Relaxed structures: K2SrSnBr6

In K2SrSnBr6, one Sn atom in 4 was replaced by Ga, Sb or Pb. All runs used one cell of 40 atoms, in which the atoms and the lattice relaxed.

K2SrSnBr6 (R3), relaxed in PBEsol:
{"group": "R3", "cell": {"a": 7.957, "c": 20.14}, "sites": [["Br", "9b", 0.0165, 0.3969, 0.5493], ["Br", "9b", 0.0233, 0.6224, 0.0475], ["K", "3a", 0, 0, 0.0006], ["K", "3a", 0, 0, 0.5013], ["Sn", "3a", 0, 0, 0.2891], ["Sr", "3a", 0, 0, 0.7878]]}

K2SrSnBr6 (R3), relaxed in r2SCAN+rVV10:
{"group": "R3", "cell": {"a": 8.001, "c": 19.977}, "sites": [["Br", "9b", 0.017, 0.3935, 0.5493], ["Br", "9b", 0.0232, 0.625, 0.0473], ["K", "3a", 0, 0, 0.0018], ["K", "3a", 0, 0, 0.5018], ["Sn", "3a", 0, 0, 0.2884], ["Sr", "3a", 0, 0, 0.7873]]}

Ga substituting for Sn in K2SrSnBr6 (R3), 1 in 4, spin-polarized, relaxed in r2SCAN:
{"group": "R3", "cell": {"a": 15.986, "c": 20.16}, "sites": [["Br", "9b", 0.03, 0.179, 0.7175], ["Br", "9b", 0.0303, 0.6806, 0.7192], ["Br", "9b", 0.0321, 0.3618, 0.2133], ["Br", "9b", 0.0352, 0.8759, 0.2124], ["Br", "9b", 0.1433, 0.4649, 0.713], ["Br", "9b", 0.1483, 0.6805, 0.2185], ["Br", "9b", 0.1576, 0.0361, 0.3697], ["Br", "9b", 0.1583, 0.1393, 0.8867], ["Ga", "3a", 0, 0, 0.2809], ["K", "3a", 0, 0, 0.0048], ["K", "3a", 0, 0, 0.492], ["K", "9b", 0.0088, 0.5006, 0.0014], ["K", "9b", 0.1686, 0.339, 0.8394], ["Sn", "9b", 0.0029, 0.5033, 0.2914], ["Sr", "3a", 0, 0, 0.791], ["Sr", "9b", 0.1665, 0.3345, 0.1201]]}

Ga substituting for Sn in K2SrSnBr6 (R3), 1 in 4, spin-polarized, relaxed in PBEsol:
{"group": "R3", "cell": {"a": 15.826, "c": 19.93}, "sites": [["Br", "9b", 0.0301, 0.6809, 0.7189], ["Br", "9b", 0.0306, 0.18, 0.7175], ["Br", "9b", 0.0326, 0.362, 0.213], ["Br", "9b", 0.037, 0.8756, 0.2126], ["Br", "9b", 0.1432, 0.4645, 0.713], ["Br", "9b", 0.1485, 0.6813, 0.2189], ["Br", "9b", 0.1563, 0.0373, 0.3698], ["Br", "9b", 0.1578, 0.1387, 0.886], ["Ga", "3a", 0, 0, 0.2839], ["K", "3a", 0, 0, 0.0044], ["K", "3a", 0, 0, 0.4941], ["K", "9b", 0.0092, 0.5001, 0.0016], ["K", "9b", 0.1692, 0.3396, 0.8395], ["Sn", "9b", 0.0026, 0.5035, 0.2906], ["Sr", "3a", 0, 0, 0.7899], ["Sr", "9b", 0.1667, 0.3339, 0.1201]]}

Ga substituting for Sn in K2SrSnBr6 (R3), 1 in 4, spin-polarized, relaxed in r2SCAN+rVV10:
{"group": "R3", "cell": {"a": 15.92, "c": 19.715}, "sites": [["Br", "9b", 0.0275, 0.6823, 0.7208], ["Br", "9b", 0.0291, 0.1796, 0.7186], ["Br", "9b", 0.0322, 0.363, 0.2116], ["Br", "9b", 0.0354, 0.876, 0.2094], ["Br", "9b", 0.1426, 0.4636, 0.7122], ["Br", "9b", 0.1528, 0.683, 0.2195], ["Br", "9b", 0.1565, 0.1411, 0.8892], ["Br", "9b", 0.1577, 0.0374, 0.3667], ["Ga", "3a", 0, 0, 0.2793], ["K", "3a", 0, 0, 0.0103], ["K", "3a", 0, 0, 0.4915], ["K", "9b", 0.0093, 0.4989, 0.0024], ["K", "9b", 0.1684, 0.3401, 0.8419], ["Sn", "9b", 0.004, 0.505, 0.2906], ["Sr", "3a", 0, 0, 0.7917], ["Sr", "9b", 0.1674, 0.3349, 0.1185]]}

Sb substituting for Sn in K2SrSnBr6 (R3), 1 in 4, spin-polarized, relaxed in r2SCAN:
{"group": "R3", "cell": {"a": 16.194, "c": 19.919}, "sites": [["Br", "9b", 0.0317, 0.8486, 0.2213], ["Br", "9b", 0.0326, 0.6801, 0.7181], ["Br", "9b", 0.0343, 0.3612, 0.2164], ["Br", "9b", 0.0354, 0.179, 0.7171], ["Br", "9b", 0.148, 0.6749, 0.216], ["Br", "9b", 0.1483, 0.4673, 0.719], ["Br", "9b", 0.1588, 0.1351, 0.8847], ["Br", "9b", 0.1668, 0.0299, 0.3668], ["K", "3a", 0, 0, 0.0038], ["K", "3a", 0, 0, 0.4781], ["K", "9b", 0.0035, 0.4982, 0.5076], ["K", "9b", 0.1657, 0.3363, 0.3408], ["Sb", "3a", 0, 0, 0.252], ["Sn", "9b", 0.0028, 0.5034, 0.291], ["Sr", "3a", 0, 0, 0.7897], ["Sr", "9b", 0.1672, 0.3379, 0.1188]]}

Sb substituting for Sn in K2SrSnBr6 (R3), 1 in 4, spin-polarized, relaxed in PBEsol:
{"group": "R3", "cell": {"a": 16.055, "c": 19.557}, "sites": [["Br", "9b", 0.0057, 0.3035, 0.4519], ["Br", "9b", 0.0094, 0.8164, 0.4516], ["Br", "9b", 0.0147, 0.699, 0.9478], ["Br", "9b", 0.0148, 0.2015, 0.949], ["Br", "9b", 0.022, 0.8645, 0.1138], ["Br", "9b", 0.0318, 0.1675, 0.6372], ["Br", "9b", 0.1801, 0.0365, 0.2818], ["Br", "9b", 0.1831, 0.7007, 0.4452], ["K", "3a", 0, 0, 0.5224], ["K", "3a", 0, 0, 0.9932], ["K", "9b", 0.0043, 0.499, 0.9927], ["K", "9b", 0.1636, 0.3346, 0.8237], ["Sb", "3a", 0, 0, 0.739], ["Sn", "9b", 0.1655, 0.8295, 0.0431], ["Sr", "3a", 0, 0, 0.21], ["Sr", "9b", 0.0036, 0.5008, 0.2152]]}

Sb substituting for Sn in K2SrSnBr6 (R3), 1 in 4, spin-polarized, relaxed in r2SCAN+rVV10:
{"group": "R3", "cell": {"a": 16.149, "c": 19.343}, "sites": [["Br", "9b", 0.0046, 0.3032, 0.4523], ["Br", "9b", 0.0107, 0.8206, 0.4504], ["Br", "9b", 0.0148, 0.6966, 0.9469], ["Br", "9b", 0.0153, 0.2002, 0.9481], ["Br", "9b", 0.0202, 0.8631, 0.1134], ["Br", "9b", 0.0317, 0.1678, 0.6392], ["Br", "9b", 0.181, 0.0354, 0.2812], ["Br", "9b", 0.1817, 0.6999, 0.4466], ["K", "3a", 0, 0, 0.5246], ["K", "3a", 0, 0, 0.9919], ["K", "9b", 0.003, 0.4975, 0.9904], ["K", "9b", 0.1629, 0.3348, 0.821], ["Sb", "3a", 0, 0, 0.7495], ["Sn", "9b", 0.1651, 0.8282, 0.043], ["Sr", "3a", 0, 0, 0.2107], ["Sr", "9b", 0.0049, 0.5011, 0.2163]]}

Sb substituting for Sn in K2SrSnBr6 (R3), 1 in 4, spin-polarized, relaxed in HSE06:
{"group": "R3", "cell": {"a": 16.214, "c": 20.237}, "sites": [["Br", "9b", 0.0308, 0.8497, 0.2221], ["Br", "9b", 0.0343, 0.3603, 0.2172], ["Br", "9b", 0.0343, 0.6795, 0.7173], ["Br", "9b", 0.0357, 0.1783, 0.716], ["Br", "9b", 0.1445, 0.6741, 0.2161], ["Br", "9b", 0.1479, 0.4674, 0.7188], ["Br", "9b", 0.1596, 0.1339, 0.8833], ["Br", "9b", 0.1664, 0.0296, 0.3701], ["K", "3a", 0, 0, 0.0015], ["K", "3a", 0, 0, 0.48], ["K", "9b", 0.0045, 0.499, 0.5055], ["K", "9b", 0.1657, 0.3352, 0.3406], ["Sb", "3a", 0, 0, 0.253], ["Sn", "9b", 0.0022, 0.5027, 0.2911], ["Sr", "3a", 0, 0, 0.7892], ["Sr", "9b", 0.1666, 0.3375, 0.1196]]}

Pb substituting for Sn in K2SrSnBr6 (R3), 1 in 4, relaxed in r2SCAN:
{"group": "R3", "cell": {"a": 16.081, "c": 20.43}, "sites": [["Br", "9b", 0.03, 0.8537, 0.216], ["Br", "9b", 0.0306, 0.3556, 0.2168], ["Br", "9b", 0.0336, 0.1773, 0.7135], ["Br", "9b", 0.0337, 0.6771, 0.7134], ["Br", "9b", 0.1424, 0.6733, 0.2156], ["Br", "9b", 0.1449, 0.4672, 0.7144], ["Br", "9b", 0.1559, 0.0192, 0.383], ["Br", "9b", 0.1593, 0.135, 0.8821], ["K", "3a", 0, 0, 0.5016], ["K", "3a", 0, 0, 0.9996], ["K", "9b", 0.0013, 0.5007, 0.4999], ["K", "9b", 0.1666, 0.8317, 0.3335], ["Pb", "3a", 0, 0, 0.2894], ["Sn", "9b", 0.1665, 0.3337, 0.6227], ["Sr", "3a", 0, 0, 0.7881], ["Sr", "9b", 0.1666, 0.3335, 0.1218]]}

Pb substituting for Sn in K2SrSnBr6 (R3), 1 in 4, relaxed in PBEsol:
{"group": "R3", "cell": {"a": 15.924, "c": 20.192}, "sites": [["Br", "9b", 0.0309, 0.8537, 0.216], ["Br", "9b", 0.0317, 0.3561, 0.2165], ["Br", "9b", 0.0343, 0.1778, 0.7137], ["Br", "9b", 0.0343, 0.6779, 0.7136], ["Br", "9b", 0.1422, 0.6739, 0.2155], ["Br", "9b", 0.1447, 0.4665, 0.7145], ["Br", "9b", 0.1552, 0.0192, 0.383], ["Br", "9b", 0.1586, 0.1343, 0.8822], ["K", "3a", 0, 0, 0.0001], ["K", "3a", 0, 0, 0.502], ["K", "9b", 0.0013, 0.5005, 0.5004], ["K", "9b", 0.1668, 0.8317, 0.3338], ["Pb", "3a", 0, 0, 0.2888], ["Sn", "9b", 0.1665, 0.3336, 0.6223], ["Sr", "3a", 0, 0, 0.7877], ["Sr", "9b", 0.1667, 0.3337, 0.1212]]}

Pb substituting for Sn in K2SrSnBr6 (R3), 1 in 4, relaxed in r2SCAN+rVV10:
{"group": "R3", "cell": {"a": 16.009, "c": 20.041}, "sites": [["Br", "9b", 0.0291, 0.852, 0.2162], ["Br", "9b", 0.0297, 0.3535, 0.217], ["Br", "9b", 0.0329, 0.1778, 0.7133], ["Br", "9b", 0.0333, 0.6777, 0.7132], ["Br", "9b", 0.1438, 0.674, 0.2155], ["Br", "9b", 0.1464, 0.4681, 0.7143], ["Br", "9b", 0.1552, 0.0175, 0.3833], ["Br", "9b", 0.1585, 0.1358, 0.8819], ["K", "3a", 0, 0, 0.0007], ["K", "3a", 0, 0, 0.5029], ["K", "9b", 0.0013, 0.5007, 0.5007], ["K", "9b", 0.1664, 0.8314, 0.3348], ["Pb", "3a", 0, 0, 0.2885], ["Sn", "9b", 0.1664, 0.3338, 0.6216], ["Sr", "3a", 0, 0, 0.787], ["Sr", "9b", 0.1665, 0.3335, 0.1208]]}

Pb substituting for Sn in K2SrSnBr6 (R3), 1 in 4, relaxed in HSE06:
{"group": "R3", "cell": {"a": 16.113, "c": 20.645}, "sites": [["Br", "9b", 0.0308, 0.8551, 0.2159], ["Br", "9b", 0.0313, 0.3568, 0.2166], ["Br", "9b", 0.0343, 0.6768, 0.7134], ["Br", "9b", 0.0344, 0.1771, 0.7135], ["Br", "9b", 0.1413, 0.673, 0.2156], ["Br", "9b", 0.144, 0.4665, 0.7143], ["Br", "9b", 0.1563, 0.0203, 0.3829], ["Br", "9b", 0.1597, 0.1343, 0.8819], ["K", "3a", 0, 0, 0.5016], ["K", "3a", 0, 0, 0.9993], ["K", "9b", 0.0012, 0.5007, 0.4999], ["K", "9b", 0.1667, 0.8318, 0.3332], ["Pb", "3a", 0, 0, 0.2898], ["Sn", "9b", 0.1666, 0.3337, 0.6231], ["Sr", "3a", 0, 0, 0.7884], ["Sr", "9b", 0.1665, 0.3335, 0.1222]]}
